Computed properties of W2Re2S4TeSe3 (Pm)

W2Re2S4TeSe3 was modelled from WReS2Se2 (Pm; itself made from WSe2 by substitution) by replacing 25% of the Se by Te in an ordered pattern.

Method
VASP relaxed the cell in PBE+D3(BJ), with PBE PAW potentials (S, Se, Te, W_sv, Re), a 450 eV cutoff, Gaussian smearing of 0.1 eV.

Computing times, on virtual CPUs of a shared server
Method | k-points | One run
PBE+D3(BJ) (VASP) | 6×10×3 | 1.9 min on 8 CPUs
r2SCAN+rVV10 (VASP) | 6×10×3 | 11 min on 4 CPUs
One run is the wall time to compute the 12-atom cell from scratch, at fixed geometry with those k-points, plus any analysis of its bands, orbitals and charges, which differs between methods.

The density of states is a broadened average over interpolated bands, and can be 20% or more from the value at the Fermi level itself. The formation energy's elemental references include the S8 molecule.

Properties
Formation energy (eV/atom): PBE+D3(BJ) gives −0.444
Volume per atom (Å³): PBE+D3(BJ) gives 18.96
Density of states within 0.4 eV of E_F (states/eV per atom): PBE+D3(BJ) gives 0.39

It has no band gap in PBE+D3(BJ), and the states at the Fermi level are mainly Re d and W d.

Structure
Monoclinic, Pm (No. 6), with a = 5.614 Å, b = 3.218 Å, c = 12.591 Å, β = 90.3°
S 1a (0.162, 0, 0.3810), 1b (0.664, 1/2, 0.3766), 1a (0.834, 0, 0.6093), 1b (0.660, 1/2, 0.1391)
Te 1b (0.345, 1/2, 0.8872)
Se 1b (0.339, 1/2, 0.6126), 1a (0.159, 0, 0.1190), 1a (0.838, 0, 0.8835)
W 1b (0.318, 1/2, 0.2581), 1b (0.701, 1/2, 0.7378)
Re 1a (0.141, 0, 0.7380), 1a (0.838, 0, 0.2579)